In2GaAsSb2 (P3m1)

The starting structure is that of InSb (F-43m), with 1/3 of the In replaced by Ga and 1/3 of the Sb replaced by As in one ordered arrangement.

Our DFT code relaxed the cell in PBE, with our DFT code's soft PAW datasets, plane waves to 420 eV, Gaussian smearing of 0.02 eV. A copy was also relaxed with the machine-learned potential PET-OMat-S, r2SCAN (our DFT code) and PBEsol (VASP).

Computing times, on virtual CPUs of a shared Intel Xeon (Granite Rapids) server
Method | k-points | One run
PBE (our DFT code) | 6×6×2 | 22 s on 1 CPU
PBEsol (VASP) | 6×6×2 | not given
r2SCAN (our DFT code) | 6×6×2 | 17 s on 1 CPU
PET-OMat-S | n/a | under 1 s on 1 CPU
One run is the wall time to compute the 6-atom cell from scratch, at fixed geometry with those k-points, plus any analysis of its bands, orbitals and charges, which differs between methods.

Method | Formation energy (eV/atom) | Volume per atom (Å³) | Bulk modulus (GPa) | Highest TO phonon at Γ (cm⁻¹)
PBE | −0.150 | 32.05 | 42 | 201
PET-OMat-S | −0.145 | 32.08 | 41 | 198
r2SCAN | −0.260 | 30.88 | 50 | 213
PBEsol | −0.104 | 30.50 | 49 | 211

It has no band gap in PBE.

At 0 K, PBE finds no imaginary vibration at the zone centre.

The crystal is trigonal (P3m1). Its primitive cell in extended XYZ format, in Å:
6
Lattice="3.8898 0 -2.2457 -3.8898 0 -2.2457 0 11.0086 0" pbc="T T T"
Ga 0 0.005 0
As 1.297 4.58 -2.246
In 1.297 7.252 -2.246
In -1.297 3.742 -2.246
Sb 0 8.328 0
Sb -1.297 0.862 -2.246

Ga has 4 Sb at 2.69 to 2.73 Å.